Crystal record: BaGd2O3 (P-3m1)

BaGd2O3 was derived from BaLa2S3 (P-3m1) by replacing S by O, then replacing La by Gd.

We optimised the atoms and lattice with plane-wave PBEsol in our DFT code, keeping the symmetry. We then ran AM05+U+SOC (VASP; U = 6 eV on Sm f, U = 6 eV on Gd f) on the result. For comparison we relaxed it with the hybrid HSE06 (our DFT code).

Computing times, on virtual CPUs of a shared AMD EPYC server
Method | k-points | One run
PBEsol (our DFT code) | 11×11×4 | 44 s on 1 CPU
AM05+U+SOC (VASP) | 11×11×4 | not given
r2SCAN (our DFT code) | 11×11×4 | 92 s on 1 CPU
r2SCAN-L (VASP) | 11×11×4 | not given
HSE06 (our DFT code) | 9×9×3 | 69 s on 12 CPUs
HSE06 (VASP) | 10×10×4 | not given
One run is the wall time to compute the 6-atom cell from scratch, at fixed geometry with those k-points, plus any analysis of its bands, orbitals and charges, which differs between methods. HSE06 (VASP) takes its exact exchange from every second k-point along each axis.

PBEsol: Without U the 4f levels lie too near the Fermi level. HSE06: An open 4f shell can settle in one of several states, which need not be the lowest. AM05+U+SOC: An open 4f shell can settle in one of several states; the spins' axis needn't be the easy one; the orbital moments and any gap depend on which of an open shell's states the run finds, which needn't be the lowest. HSE06 tends to make a metal's bands too wide and its moments too large, so a GGA is often nearer to measurement. Bulk BaGd2O3 was computed with parallel spins. At its relaxed geometry under PBEsol, the lower of two antiparallel starts ends about 20 meV per magnetic atom lower, so the moment, gap and stability given are not the ground state's.

{"space_group": "P-3m1 (No. 164)", "abc_angstrom": [3.509, 3.509, 8.929], "angles": [90, 90, 120], "sites": [["O", "1b", 0, 0, 0.5], ["O", "2d", 0.6667, 0.3333, 0.2111], ["Ba", "1a", 0, 0, 0], ["Gd", "2d", 0.3333, 0.6667, 0.343]]}

Property | Method and value
Formation energy (eV/atom) | PBEsol gives −2.874, HSE06 gives −2.709
Spin moment per atom (μB) | PBEsol gives 2.28, HSE06 gives 2.39, AM05+U+SOC gives 2.35
Volume per atom (Å³) | PBEsol gives 15.87, HSE06 gives 16.51
Bulk modulus (GPa) | PBEsol gives 116

It has no band gap in PBEsol. It has none in HSE06 either. The machine-learned potential MACE-MPA-0 disagrees on the bulk modulus, giving 86 GPa.

At 0 K, PBEsol finds no imaginary vibration at the zone centre.